Relaxed structures: AcHClI

Superlattices of AcHClI and AcHFI were built with (0001) interfaces. Each has n planes of Cl and then n of F, and n was varied. Indices refer to the conventional cell of the ordered crystal (R3m). Each stands free: its atoms and lattice relaxed, so the two kinds of layer share one in-plane lattice. The two pure crystals are given unstrained, in the same structure.

AcHClI (R3m), relaxed in rVV10:
{"group": "R3m", "cell": {"a": 4.344, "c": 20.99}, "sites": [["Ac", "3a", 0, 0, 0.0045], ["Cl", "3a", 0, 0, 0.4201], ["H", "3a", 0, 0, 0.6691], ["I", "3a", 0, 0, 0.2274]]}

Ac2H2ClFI2 (R3m), 1 + 1 superlattice, relaxed in rVV10:
{"group": "R3m", "cell": {"a": 4.296, "c": 38.934}, "sites": [["Ac", "3a", 0, 0, 0.0002], ["Ac", "3a", 0, 0, 0.488], ["Cl", "3a", 0, 0, 0.2907], ["F", "3a", 0, 0, 0.797], ["H", "3a", 0, 0, 0.1551], ["H", "3a", 0, 0, 0.6696], ["I", "3a", 0, 0, 0.3946], ["I", "3a", 0, 0, 0.8838]]}

Ac2H2ClFI2 (R3m), 2 + 2 superlattice, relaxed in r2SCAN+D3(BJ):
{"group": "R3m", "cell": {"a": 4.265, "c": 78.342}, "sites": [["Ac", "3a", 0, 0, 0.2531], ["Ac", "3a", 0, 0, 0.5091], ["Ac", "3a", 0, 0, 0.7525], ["Ac", "3a", 0, 0, 0.9966], ["Cl", "3a", 0, 0, 0.107], ["Cl", "3a", 0, 0, 0.3511], ["F", "3a", 0, 0, 0.5984], ["F", "3a", 0, 0, 0.8544], ["H", "3a", 0, 0, 0.1757], ["H", "3a", 0, 0, 0.4179], ["H", "3a", 0, 0, 0.662], ["H", "3a", 0, 0, 0.9198], ["I", "3a", 0, 0, 0.0558], ["I", "3a", 0, 0, 0.3], ["I", "3a", 0, 0, 0.5559], ["I", "3a", 0, 0, 0.8118]]}

Ac2H2ClFI2 (R3m), 2 + 2 superlattice, relaxed in rVV10:
{"group": "R3m", "cell": {"a": 4.296, "c": 77.838}, "sites": [["Ac", "3a", 0, 0, 0.0028], ["Ac", "3a", 0, 0, 0.2474], ["Ac", "3a", 0, 0, 0.4913], ["Ac", "3a", 0, 0, 0.7468], ["Cl", "3a", 0, 0, 0.6481], ["Cl", "3a", 0, 0, 0.8926], ["F", "3a", 0, 0, 0.1457], ["F", "3a", 0, 0, 0.4013], ["H", "3a", 0, 0, 0.0802], ["H", "3a", 0, 0, 0.3375], ["H", "3a", 0, 0, 0.5821], ["H", "3a", 0, 0, 0.8248], ["I", "3a", 0, 0, 0.1892], ["I", "3a", 0, 0, 0.4445], ["I", "3a", 0, 0, 0.7], ["I", "3a", 0, 0, 0.9447]]}

AcHFI (R3m), relaxed in rVV10:
{"group": "R3m", "cell": {"a": 4.267, "c": 18.014}, "sites": [["Ac", "3a", 0, 0, 0.9767], ["F", "3a", 0, 0, 0.5996], ["H", "3a", 0, 0, 0.3181], ["I", "3a", 0, 0, 0.7845]]}
